Relaxed structures: Ni2Cu3Al3

Films of Ni2Cu3Al3 with (10-10) faces were cut to different thicknesses. Each has the bulk's composition, and bare surfaces. Indices refer to the conventional cell of the ordered crystal (P-62m). The in-plane lattice was held at the bulk's, and all atoms relaxed.

The (10-10) surface of Ni2Cu3Al3 (P-62m), 5.6 Å film, relaxed in r2SCAN:
8
Lattice="2.6972 0 0 0 6.4936 0 0 0 17.4802" pbc="T T F"
Al 1.349 1.97 6.569
Ni 0 6.469 6.855
Cu 0 4.003 7.394
Cu 0 1.753 8.74
Al 1.349 5.83 8.74
Cu 0 4.003 10.086
Ni 0 6.469 10.625
Al 1.349 1.97 10.911

The (10-10) surface of Ni2Cu3Al3 (P-62m), 5.6 Å film, relaxed in PBEsol:
8
Lattice="2.703 0 0 0 6.4707 0 0 0 17.4802" pbc="T T F"
Al 1.351 1.963 6.578
Ni 0 6.443 6.863
Cu 0 3.99 7.402
Cu 0 1.755 8.74
Al 1.351 5.805 8.74
Cu 0 3.99 10.078
Ni 0 6.443 10.617
Al 1.351 1.963 10.902

The (10-10) surface of Ni2Cu3Al3 (P-62m), 11.2 Å film, relaxed in r2SCAN:
16
Lattice="2.6972 0 0 0 6.4936 0 0 0 23.0839" pbc="T T F"
Al 1.349 1.972 6.587
Ni 0 6.484 6.763
Cu 0 3.981 7.441
Al 1.349 5.859 8.631
Cu 0 1.778 8.792
Cu 0 3.993 10.039
Ni 0 6.47 10.556
Al 1.349 1.93 11.013
Al 1.349 5.177 12.071
Ni 0 3.223 12.528
Cu 0 0.746 13.045
Cu 0 5.025 14.292
Al 1.349 2.613 14.453
Cu 0 0.734 15.643
Ni 0 3.237 16.321
Al 1.349 5.218 16.497

The (10-10) surface of Ni2Cu3Al3 (P-62m), 11.2 Å film, relaxed in PBEsol:
16
Lattice="2.703 0 0 0 6.4707 0 0 0 23.0839" pbc="T T F"
Al 1.351 1.961 6.617
Ni 0 6.451 6.785
Cu 0 3.969 7.456
Al 1.351 5.834 8.647
Cu 0 1.778 8.805
Cu 0 3.98 10.043
Ni 0 6.452 10.56
Al 1.351 1.928 11.015
Al 1.351 5.164 12.069
Ni 0 3.216 12.523
Cu 0 0.745 13.041
Cu 0 5.014 14.279
Al 1.351 2.598 14.437
Cu 0 0.734 15.627
Ni 0 3.216 16.299
Al 1.351 5.196 16.467

The (10-10) surface of Ni2Cu3Al3 (P-62m), 16.8 Å film, relaxed in r2SCAN:
24
Lattice="2.6972 0 0 0 6.4936 0 0 0 28.6877" pbc="T T F"
Al 1.349 1.962 6.59
Ni 0 6.473 6.746
Cu 0 3.973 7.435
Al 1.349 5.86 8.618
Cu 0 1.775 8.792
Cu 0 3.995 10.023
Ni 0 6.464 10.548
Al 1.349 1.914 11.019
Al 1.349 5.215 12.099
Ni 0 3.261 12.471
Cu 0 0.743 13.064
Al 1.349 2.61 14.344
Cu 0 5.028 14.344
Cu 0 0.743 15.624
Ni 0 3.261 16.216
Al 1.349 5.215 16.589
Al 1.349 1.914 17.669
Ni 0 6.464 18.14
Cu 0 3.995 18.665
Cu 0 1.775 19.896
Al 1.349 5.86 20.069
Cu 0 3.973 21.253
Ni 0 6.473 21.942
Al 1.349 1.962 22.097

The (10-10) surface of Ni2Cu3Al3 (P-62m), 16.8 Å film, relaxed in PBEsol:
24
Lattice="2.703 0 0 0 6.4707 0 0 0 28.6877" pbc="T T F"
Al 1.351 1.959 6.626
Ni 0 6.447 6.784
Cu 0 3.965 7.46
Al 1.351 5.834 8.649
Cu 0 1.772 8.812
Cu 0 3.981 10.037
Ni 0 6.445 10.567
Al 1.351 1.913 11.024
Al 1.351 5.194 12.108
Ni 0 3.246 12.48
Cu 0 0.736 13.07
Al 1.351 2.593 14.344
Cu 0 5.009 14.344
Cu 0 0.736 15.618
Ni 0 3.246 16.207
Al 1.351 5.194 16.58
Al 1.351 1.913 17.663
Ni 0 6.445 18.12
Cu 0 3.981 18.651
Cu 0 1.772 19.875
Al 1.351 5.834 20.038
Cu 0 3.965 21.228
Ni 0 6.447 21.904
Al 1.351 1.959 22.061
